Relaxed structures: Ti2RuFeO6

A uniaxial stress strained Ti2RuFeO6 along [11-20]. Positive strain is tensile. The atoms and the rest of the lattice relaxed, so that the only stress is the imposed one.

Ti2RuFeO6 (R3), -0.75% uniaxial strain along [11-20], relaxed in PBEsol:
10
Lattice="2.3734 -1.3794 4.8378 -0.0015 2.7812 4.8452 -2.3721 -1.3772 4.8378" pbc="T T T"
Ti -0.005 -0.011 0.373
Ru -0.001 0.014 2.975
O -0.771 -1.392 6.484
O 1.591 0.028 6.473
O -0.805 1.397 6.495
Ti 0.002 -0.001 7.593
O 0.719 -1.316 8.991
O -1.512 0.052 8.985
O 0.779 1.317 8.975
Fe 0.001 0.027 10.234

Ti2RuFeO6 (R3), -1.5% uniaxial strain along [11-20], relaxed in PBEsol:
10
Lattice="2.3547 -1.378 4.8393 -0.0024 2.8055 4.8553 -2.355 -1.3758 4.8401" pbc="T T T"
Ti -0.01 -0.024 0.374
Ru -0.003 0.029 2.978
O -0.759 -1.389 6.492
O 1.581 0.039 6.465
O -0.793 1.422 6.513
Ti 0.006 -0.003 7.602
O 0.709 -1.301 9.008
O -1.51 0.071 8.994
O 0.767 1.341 8.974
Fe 0 0.056 10.244

Ti2RuFeO6 (R3), -2.25% uniaxial strain along [11-20], relaxed in PBEsol:
10
Lattice="2.3364 -1.3766 4.8385 -0.0026 2.8324 4.8633 -2.3374 -1.3747 4.8395" pbc="T T T"
Ti -0.015 -0.036 0.374
Ru -0.005 0.045 2.98
O -0.748 -1.387 6.495
O 1.573 0.051 6.455
O -0.779 1.449 6.53
Ti 0.008 -0.004 7.605
O 0.699 -1.284 9.021
O -1.506 0.09 8.998
O 0.756 1.367 8.968
Fe 0.001 0.087 10.249

Ti2RuFeO6 (R3), -2.25% uniaxial strain along [11-20], other dimensions held, relaxed in PBEsol:
10
Lattice="2.337 -1.3803 4.832 0 2.7606 4.832 -2.337 -1.3803 4.832" pbc="T T T"
Ti -0.006 -0.014 0.38
Ru -0.002 0.012 2.965
O -0.747 -1.401 6.477
O 1.572 0.026 6.457
O -0.79 1.375 6.481
Ti 0.004 -0.018 7.587
O 0.708 -1.328 8.982
O -1.501 0.033 8.97
O 0.762 1.303 8.953
Fe 0.002 0.013 10.211
